Relaxed structures: K2NaAuO

In K2NaAuO, every K atom was replaced by Li, Rb or Cs. Each began in the structure of K2NaAuO, and the atoms and the lattice relaxed within its symmetry.

K2NaAuO (P4/mmm), relaxed in PBEsol (Quantum ESPRESSO):
{"group": "P4/mmm", "cell": {"a": 5.266, "c": 4.471}, "sites": [["Au", "1c", 0.5, 0.5, 0], ["K", "2e", 0, 0.5, 0.5], ["Na", "1a", 0, 0, 0], ["O", "1b", 0, 0, 0.5]]}

K2NaAuO (P4/mmm), relaxed in r2SCAN (VASP):
{"group": "P4/mmm", "cell": {"a": 5.324, "c": 4.462}, "sites": [["Au", "1c", 0.5, 0.5, 0], ["K", "2e", 0, 0.5, 0.5], ["Na", "1a", 0, 0, 0], ["O", "1b", 0, 0, 0.5]]}

K2NaAuO (P4/mmm), relaxed in vdW-DF3-opt2 (Quantum ESPRESSO):
{"group": "P4/mmm", "cell": {"a": 5.301, "c": 4.472}, "sites": [["Au", "1c", 0.5, 0.5, 0], ["K", "2e", 0, 0.5, 0.5], ["Na", "1a", 0, 0, 0], ["O", "1b", 0, 0, 0.5]]}

K2NaAuO (P4/mmm), relaxed in PBEsol+D3 (SIESTA):
{"group": "P4/mmm", "cell": {"a": 5.217, "c": 4.449}, "sites": [["Au", "1c", 0.5, 0.5, 0], ["K", "2e", 0, 0.5, 0.5], ["Na", "1a", 0, 0, 0], ["O", "1b", 0, 0, 0.5]]}

Li2NaAuO (P4/mmm), relaxed in PBEsol (Quantum ESPRESSO):
{"group": "P4/mmm", "cell": {"a": 3.956, "c": 4.589}, "sites": [["Au", "1c", 0.5, 0.5, 0], ["Li", "2e", 0, 0.5, 0.5], ["Na", "1a", 0, 0, 0], ["O", "1b", 0, 0, 0.5]]}

Li2NaAuO (P4/mmm), relaxed in r2SCAN (VASP):
{"group": "P4/mmm", "cell": {"a": 3.964, "c": 4.585}, "sites": [["Au", "1c", 0.5, 0.5, 0], ["Li", "2e", 0, 0.5, 0.5], ["Na", "1a", 0, 0, 0], ["O", "1b", 0, 0, 0.5]]}

Li2NaAuO (P4/mmm), relaxed in vdW-DF3-opt2 (Quantum ESPRESSO):
{"group": "P4/mmm", "cell": {"a": 3.972, "c": 4.607}, "sites": [["Au", "1c", 0.5, 0.5, 0], ["Li", "2e", 0, 0.5, 0.5], ["Na", "1a", 0, 0, 0], ["O", "1b", 0, 0, 0.5]]}

Li2NaAuO (P4/mmm), relaxed in PBEsol+D3 (SIESTA):
{"group": "P4/mmm", "cell": {"a": 3.896, "c": 4.461}, "sites": [["Au", "1c", 0.5, 0.5, 0], ["Li", "2e", 0, 0.5, 0.5], ["Na", "1a", 0, 0, 0], ["O", "1b", 0, 0, 0.5]]}

Rb2NaAuO (P4/mmm), relaxed in HSE06 (VASP):
{"group": "P4/mmm", "cell": {"a": 5.731, "c": 4.473}, "sites": [["Au", "1c", 0.5, 0.5, 0], ["Na", "1a", 0, 0, 0], ["O", "1b", 0, 0, 0.5], ["Rb", "2e", 0, 0.5, 0.5]]}

Rb2NaAuO (P4/mmm), relaxed in r2SCAN (VASP):
{"group": "P4/mmm", "cell": {"a": 5.674, "c": 4.436}, "sites": [["Au", "1c", 0.5, 0.5, 0], ["Na", "1a", 0, 0, 0], ["O", "1b", 0, 0, 0.5], ["Rb", "2e", 0, 0.5, 0.5]]}

Rb2NaAuO (P4/mmm), relaxed in vdW-DF3-opt2 (Quantum ESPRESSO):
{"group": "P4/mmm", "cell": {"a": 5.639, "c": 4.439}, "sites": [["Au", "1c", 0.5, 0.5, 0], ["Na", "1a", 0, 0, 0], ["O", "1b", 0, 0, 0.5], ["Rb", "2e", 0, 0.5, 0.5]]}

Rb2NaAuO (P4/mmm), relaxed in PBEsol+D3 (SIESTA):
{"group": "P4/mmm", "cell": {"a": 5.537, "c": 4.389}, "sites": [["Au", "1c", 0.5, 0.5, 0], ["Na", "1a", 0, 0, 0], ["O", "1b", 0, 0, 0.5], ["Rb", "2e", 0, 0.5, 0.5]]}

Cs2NaAuO (P4/mmm), relaxed in PBEsol (Quantum ESPRESSO):
{"group": "P4/mmm", "cell": {"a": 5.894, "c": 4.419}, "sites": [["Au", "1c", 0.5, 0.5, 0], ["Cs", "2e", 0, 0.5, 0.5], ["Na", "1a", 0, 0, 0], ["O", "1b", 0, 0, 0.5]]}

Cs2NaAuO (P4/mmm), relaxed in r2SCAN (VASP):
{"group": "P4/mmm", "cell": {"a": 6.042, "c": 4.412}, "sites": [["Au", "1c", 0.5, 0.5, 0], ["Cs", "2e", 0, 0.5, 0.5], ["Na", "1a", 0, 0, 0], ["O", "1b", 0, 0, 0.5]]}

Cs2NaAuO (P4/mmm), relaxed in vdW-DF3-opt2 (Quantum ESPRESSO):
{"group": "P4/mmm", "cell": {"a": 5.958, "c": 4.41}, "sites": [["Au", "1c", 0.5, 0.5, 0], ["Cs", "2e", 0, 0.5, 0.5], ["Na", "1a", 0, 0, 0], ["O", "1b", 0, 0, 0.5]]}

Cs2NaAuO (P4/mmm), relaxed in PBEsol+D3 (SIESTA):
{"group": "P4/mmm", "cell": {"a": 5.814, "c": 4.356}, "sites": [["Au", "1c", 0.5, 0.5, 0], ["Cs", "2e", 0, 0.5, 0.5], ["Na", "1a", 0, 0, 0], ["O", "1b", 0, 0, 0.5]]}

Rb2NaAuO (P4/mmm), held on the lattice of K2NaAuO, relaxed in HSE06 (VASP):
{"group": "P4/mmm", "cell": {"a": 5.386, "c": 4.504}, "sites": [["Au", "1c", 0.5, 0.5, 0], ["Na", "1a", 0, 0, 0], ["O", "1b", 0, 0, 0.5], ["Rb", "2e", 0, 0.5, 0.5]]}

Rb2NaAuO (P4/mmm), held on the lattice of K2NaAuO, relaxed in PBEsol (Quantum ESPRESSO):
{"group": "P4/mmm", "cell": {"a": 5.266, "c": 4.471}, "sites": [["Au", "1c", 0.5, 0.5, 0], ["Na", "1a", 0, 0, 0], ["O", "1b", 0, 0, 0.5], ["Rb", "2e", 0, 0.5, 0.5]]}

Rb2NaAuO (P4/mmm), held on the lattice of K2NaAuO, relaxed in r2SCAN (VASP):
{"group": "P4/mmm", "cell": {"a": 5.324, "c": 4.461}, "sites": [["Au", "1c", 0.5, 0.5, 0], ["Na", "1a", 0, 0, 0], ["O", "1b", 0, 0, 0.5], ["Rb", "2e", 0, 0.5, 0.5]]}

Rb2NaAuO (P4/mmm), held on the lattice of K2NaAuO, relaxed in vdW-DF3-opt2 (Quantum ESPRESSO):
{"group": "P4/mmm", "cell": {"a": 5.301, "c": 4.472}, "sites": [["Au", "1c", 0.5, 0.5, 0], ["Na", "1a", 0, 0, 0], ["O", "1b", 0, 0, 0.5], ["Rb", "2e", 0, 0.5, 0.5]]}

Rb2NaAuO (P4/mmm), held on the lattice of K2NaAuO, relaxed in PBEsol+D3 (SIESTA):
{"group": "P4/mmm", "cell": {"a": 5.217, "c": 4.449}, "sites": [["Au", "1c", 0.5, 0.5, 0], ["Na", "1a", 0, 0, 0], ["O", "1b", 0, 0, 0.5], ["Rb", "2e", 0, 0.5, 0.5]]}
